Relaxed structures: HfZrO4

The crystal structure of HfZrO4 was changed from I41/a to R-3m, Cmmm or P21/c. The composition was held, and the atoms and the lattice relaxed within each structure's symmetry.

HfZrO4 (I41/a), relaxed in vdW-DF-cx (SIESTA):
{"group": "I4_1/a", "origin": 2, "cell": {"a": 5.074, "c": 10.377}, "sites": [["Hf", "4b", 0, 0.25, 0.625], ["O", "16f", 0.2462, 0.0006, 0.7257], ["Zr", "4a", 0, 0.25, 0.125]]}

HfZrO4 (R-3m), unstable to distortion according to a learned potential, relaxed in vdW-DF-cx (SIESTA):
{"group": "R-3m", "cell": {"a": 3.585, "c": 35.159}, "sites": [["Hf", "6c", 0, 0, 0.3747], ["O", "6c", 0, 0, 0.0619], ["O", "6c", 0, 0, 0.1876], ["O", "6c", 0, 0, 0.3126], ["O", "6c", 0, 0, 0.4368], ["Zr", "6c", 0, 0, 0.1247]]}

HfZrO4 (Cmmm), relaxed in vdW-DF-cx (SIESTA):
{"group": "Cmmm", "cell": {"a": 6.838, "b": 6.854, "c": 3.242}, "sites": [["Hf", "2b", 0, 0.5, 0], ["O", "4g", 0.1957, 0, 0], ["O", "4j", 0, 0.3067, 0.5], ["Zr", "2d", 0, 0, 0.5]]}

HfZrO4 (P21/c), relaxed in vdW-DF-cx (SIESTA):
{"group": "P2_1/c", "cell": {"a": 5.825, "b": 4.842, "c": 5.825, "beta": 112.36}, "sites": [["Hf", "2a", 0, 0, 0], ["O", "4e", 0.1508, 0.6964, 0.8449], ["O", "4e", 0.3455, 0.1924, 0.1503], ["Zr", "2d", 0.5, 0, 0.5]]}
